Relaxed structures: MgCdHgS3

The Mg and Cd atoms of MgCdHgS3 were arranged in different patterns on the sites that they share. All patterns used one cell of 12 atoms with 4 of these sites, and the atoms and the lattice relaxed.

MgCdHgS3 (Imm2), relaxed in HSE06 (VASP):
{"group": "Imm2", "cell": {"a": 4.132, "b": 4.134, "c": 17.347}, "sites": [["Cd", "2b", 0, 0.5, 0.0033], ["Hg", "2b", 0, 0.5, 0.3302], ["Mg", "2b", 0, 0.5, 0.6665], ["S", "2a", 0, 0, 0.0895], ["S", "2a", 0, 0, 0.4175], ["S", "2a", 0, 0, 0.7429]]}

MgCdHgS3 (started in Imm2), relaxed in rMS-RPBEl (VASP):
{"group": "C2", "cell": {"a": 5.901, "b": 17.488, "c": 4.173, "beta": 134.98}, "sites": [["Cd", "2a", 0, 0.003, 0], ["Hg", "2a", 0, 0.3304, 0], ["Mg", "2a", 0, 0.6666, 0], ["S", "2b", 0, 0.2435, 0.5], ["S", "2b", 0, 0.5891, 0.5], ["S", "2b", 0, 0.9175, 0.5]]}

MgCdHgS3 (C222), relaxed in PBEsol (VASP):
{"group": "C222", "cell": {"a": 5.812, "b": 17.287, "c": 5.787}, "sites": [["Cd", "4g", 0, 0.169, 0], ["Hg", "2b", 0, 0.5, 0], ["Hg", "2d", 0, 0, 0.5], ["Mg", "4h", 0, 0.3324, 0.5], ["S", "4k", 0.25, 0.25, 0.2635], ["S", "8l", 0.2451, 0.413, 0.7457]]}

MgCdHgS3 (C222), relaxed in r2SCAN (VASP):
{"group": "C222", "cell": {"a": 5.84, "b": 17.397, "c": 5.826}, "sites": [["Cd", "4g", 0, 0.1691, 0], ["Hg", "2b", 0, 0.5, 0], ["Hg", "2d", 0, 0, 0.5], ["Mg", "4h", 0, 0.3319, 0.5], ["S", "4k", 0.25, 0.25, 0.266], ["S", "8l", 0.2432, 0.4123, 0.7442]]}

MgCdHgS3 (C222), relaxed in rMS-RPBEl (VASP):
{"group": "C222", "cell": {"a": 5.9, "b": 17.566, "c": 5.878}, "sites": [["Cd", "4g", 0, 0.1687, 0], ["Hg", "2b", 0, 0.5, 0], ["Hg", "2d", 0, 0, 0.5], ["Mg", "4h", 0, 0.3324, 0.5], ["S", "4k", 0.25, 0.25, 0.2646], ["S", "8l", 0.2442, 0.4131, 0.745]]}

MgCdHgS3 (C2221), relaxed in PBEsol (VASP):
{"group": "C222_1", "cell": {"a": 5.791, "b": 17.284, "c": 5.808}, "sites": [["Cd", "4b", 0, 0.4187, 0.75], ["Hg", "4b", 0, 0.248, 0.25], ["Mg", "4b", 0, 0.0821, 0.75], ["S", "4a", 0.2369, 0, 0.5], ["S", "8c", 0.2469, 0.163, 0.9924]]}

MgCdHgS3 (C2221), relaxed in rMS-RPBEl (VASP):
{"group": "C222_1", "cell": {"a": 5.885, "b": 17.545, "c": 5.898}, "sites": [["Cd", "4b", 0, 0.0819, 0.75], ["Hg", "4b", 0, 0.2527, 0.25], ["Mg", "4b", 0, 0.418, 0.75], ["S", "4a", 0.236, 0.5, 0], ["S", "8c", 0.2463, 0.3368, 0.5089]]}
